Crystal record: MnFeSeTe (Pmm2)

The starting structure is that of FeTe (P4/nmm), with 1/2 of the Fe replaced by Mn and 1/2 of the Te replaced by Se in one ordered arrangement.

Method
We optimised the atoms and lattice with plane-wave PBE+D3(BJ) in VASP, keeping the symmetry.

Computing times, on virtual CPUs of a shared server
Method | k-points | One run
PBE+D3(BJ) (VASP) | 10×10×6 | 3.7 min on 4 CPUs
One run is the wall time to compute the 4-atom cell from scratch, at fixed geometry with those k-points, plus any analysis of its bands, orbitals and charges, which differs between methods.

The density of states is a broadened average over interpolated bands, and can be 20% or more from the value at the Fermi level itself. The formation energy's elemental references include antiferromagnetic fcc Mn. The Fermi velocity is from interpolated bands, which at times puts it 10 to 20% too low. Bulk MnFeSeTe was computed with parallel spins. At its relaxed geometry under PBE+D3(BJ), the lower of two antiparallel starts ends about 35 meV per magnetic atom higher, and no other order was tried.

Properties
Formation energy (eV/atom): PBE+D3(BJ) gives −0.194
Spin moment per atom (μB): PBE+D3(BJ) gives 0.93
Volume per atom (Å³): PBE+D3(BJ) gives 19.24
Density of states at E_F (states/eV per atom): PBE+D3(BJ) gives 0.51
Mean Fermi velocity (10⁵ m/s): PBE+D3(BJ) gives 3.7

It has no band gap in PBE+D3(BJ), and the states at the Fermi level are mainly Mn d and Fe d.

Structure
data_MnFeSeTe
_symmetry_space_group_name_H-M 'Pmm2'
_symmetry_Int_Tables_number 25
_cell_length_a 3.558
_cell_length_b 3.596
_cell_length_c 6.016
_cell_angle_alpha 90
_cell_angle_beta 90
_cell_angle_gamma 90
loop_
_atom_site_label
_atom_site_fract_x
_atom_site_fract_y
_atom_site_fract_z
Mn1 0 0 0.9867
Fe1 0.5 0.5 0.9921
Se1 0 0.5 0.7262
Te1 0.5 0 0.295